Ag2SnSe2Te (Cmc21)

The starting structure is a calculated one from the Alexandria database (agm004751332).

Method
The geometry is from HSE06 (420 eV cutoff) under symmetry constraints. Single-point runs followed with r2SCAN+SOC. Values from r2SCAN follow a separate relaxation.

Computing times, on virtual CPUs of a shared AMD EPYC server
Method | k-points | One run
HSE06 | 4×4×4 | 2.8 min on 6 CPUs
r2SCAN | 4×4×4 | 1.7 min on 2 CPUs
r2SCAN+SOC | 4×4×4 | 2 min on 4 CPUs
HISS | 2×2×2 | 1.7 min on 1 CPU
One run is the wall time to compute the 12-atom cell from scratch, at fixed geometry with those k-points, plus any analysis of its bands, orbitals and charges, which differs between methods.

Properties
Property | Method and value
Band gap (eV) | HSE06 gives 0.81, r2SCAN gives 0.26, r2SCAN+SOC gives 0.23
Formation energy (eV/atom) | HSE06 gives −0.284, r2SCAN gives −0.237
Volume per atom (Å³) | HSE06 gives 30.03, r2SCAN gives 29.77

The hybrid HISS in a DFT program disagrees on the band gap, giving 1.19 eV.

Stability
At 0 K, PBEsol in a DFT program finds no imaginary vibration at the zone centre.

Structure
The crystal is orthorhombic (Cmc21). Its primitive cell in POSCAR format:
Ag2SnSe2Te
1.0
6.4733 -3.8238 0
6.4733 3.8238 0
0 0 7.28
Se Ag Sn Te
4 4 2 2
Direct
0.9956 0.3356 0.3653
0.0044 0.6644 0.8653
0.6644 0.0044 0.3653
0.3356 0.9956 0.8653
0.0178 0.3267 0.0007
0.9822 0.6733 0.5007
0.6733 0.9822 0.0007
0.3267 0.0178 0.5007
0.6826 0.3174 0.4565
0.3174 0.6826 0.9565
0.6684 0.3316 0.8456
0.3316 0.6684 0.3456

Ag has 3 Se at 2.66 to 2.68 and 1 Te at 2.84 Å; Sn has 2 Se at 2.51 and 2 Te at 2.80 to 2.84 Å.